Relaxed structures: CeFeSi

Films of CeFeSi with (100) faces were cut to different thicknesses. Each has the bulk's composition, and bare surfaces. Indices refer to the conventional cell of the ordered crystal (P4/nmm). The in-plane lattice was held at the bulk's, and all atoms relaxed.

The (100) surface of CeFeSi (P4/nmm), 6.0 Å film, spin-polarized, relaxed in PBEsol (VASP):
9
Lattice="3.9924 0 0 0 6.5683 0 0 0 16.9923" pbc="T T F"
Ce 1.996 4.846 6.308
Si 1.996 1.141 6.466
Fe 0 6.562 6.717
Ce 0 1.941 8.496
Si 0 5.124 8.496
Fe 1.996 6.363 8.496
Fe 0 6.562 10.276
Si 1.996 1.141 10.527
Ce 1.996 4.846 10.685

The (100) surface of CeFeSi (P4/nmm), 8.0 Å film, spin-polarized, relaxed in PBEsol (VASP):
12
Lattice="3.9924 0 0 0 6.5683 0 0 0 18.9885" pbc="T T F"
Si 1.996 1.246 6.374
Ce 1.996 4.96 6.386
Fe 0 0.15 6.748
Ce 0 2.055 8.333
Fe 1.996 6.533 8.489
Si 0 5.313 8.583
Si 1.996 1.256 10.405
Fe 0 0.035 10.5
Ce 1.996 4.513 10.656
Fe 1.996 6.418 12.24
Ce 0 1.609 12.603
Si 0 5.322 12.615

The (100) surface of CeFeSi (P4/nmm), 10.0 Å film, spin-polarized, relaxed in PBEsol (VASP):
15
Lattice="3.9924 0 0 0 6.5683 0 0 0 20.9847" pbc="T T F"
Ce 1.996 4.91 6.343
Si 1.996 1.203 6.39
Fe 0 0.109 6.725
Ce 0 1.948 8.406
Si 0 5.254 8.525
Fe 1.996 6.457 8.499
Si 1.996 1.086 10.492
Ce 1.996 4.368 10.492
Fe 0 6.447 10.492
Si 0 5.254 12.46
Fe 1.996 6.457 12.486
Ce 0 1.948 12.579
Fe 0 0.109 14.26
Si 1.996 1.203 14.595
Ce 1.996 4.91 14.641
